Crystal record: W2CrTe4Se2 (P3m1)

This crystal was modelled from W2CrS4Se2 (P3m1) by replacing S by Te.

Structure relaxed by r2SCAN+rVV10 in the program VASP. Also run on that structure: the hybrid HSE06 (VASP). Relaxed separately: rev-vdW-DF2 (VASP).

Computing times, on virtual CPUs of a shared Intel Xeon server
Method | k-points | One run
r2SCAN+rVV10 (VASP) | 11×11×2 | not given
rev-vdW-DF2 (VASP) | 11×11×2 | not given
TASK (VASP) | 11×11×2 | not given
r2SCAN (VASP) | 11×11×2 | not given
N12-SX (VASP) | 6×6×1 | not given
HSE06 (VASP) | 10×10×2 | not given
PBEsol+DMFT (w2dynamics) | 12×12×2 | 7 min on 8 CPUs
One run is the wall time to compute the 9-atom cell from scratch, at fixed geometry with those k-points, plus any analysis of its bands, orbitals and charges, which differs between methods. HSE06 (VASP) takes its exact exchange from every second k-point along each axis. DMFT's k-points and times are for primitive cells, which can have fewer atoms, and one run covers its bands and all the iterations of its loop.

r2SCAN+rVV10 tends to overstate a metal's moments. HSE06 tends to make a metal's bands too wide and its moments too large, so a GGA is often nearer to measurement. The density of states is a broadened average over interpolated bands, and can be 20% or more from the value at the Fermi level itself. The spins were started parallel, and another order may lie lower.

Property | Method and value
Formation energy (eV/atom) | r2SCAN+rVV10 gives −0.204, rev-vdW-DF2 gives −0.131
Spin moment per atom (μB) | r2SCAN+rVV10 gives 0.23, HSE06 gives 0.23, rev-vdW-DF2 gives 0.23
Volume per atom (Å³) | r2SCAN+rVV10 gives 24.80, rev-vdW-DF2 gives 24.47
Density of states at E_F (states/eV per atom) | r2SCAN+rVV10 gives 0.35, HSE06 gives 0.26, rev-vdW-DF2 gives 0.35

It has no band gap in r2SCAN+rVV10, and the states at the Fermi level are mainly Cr d and W d. It has none in HSE06 either. Dynamical mean-field theory (PBEsol+DMFT in w2dynamics; U = 4.5 eV and J = 0.7 eV on Cr d; a static U of 3 eV on Se p and 2 eV on Te p) describes the paramagnet at 600 K. Such results depend on U and J, and some true Mott insulators stay metals. The paramagnet is a bad metal, in which d electrons of Cr scatter too strongly to form quasiparticles, so it has no mass enhancement. It has unscreened d moments of up to 2.5 μB.

The crystal is trigonal (P3m1). Its primitive cell in JSON:
{"lattice_angstrom": [[3.5118, 0.0, 0.0], [-1.7559, 3.0413, 0.0], [0.0, 0.0, 20.8944]], "species": ["Te", "Te", "Te", "Te", "Cr", "Se", "Se", "W", "W"], "fractional": [[0.0, 0.0, 0.5976], [0.0, 0.0, 0.7713], [0.3333, 0.6667, 0.2554], [0.3333, 0.6667, 0.4292], [0.0, 0.0, 0.9968], [0.3333, 0.6667, 0.0689], [0.3333, 0.6667, 0.9245], [0.0, 0.0, 0.3423], [0.3333, 0.6667, 0.6845]]}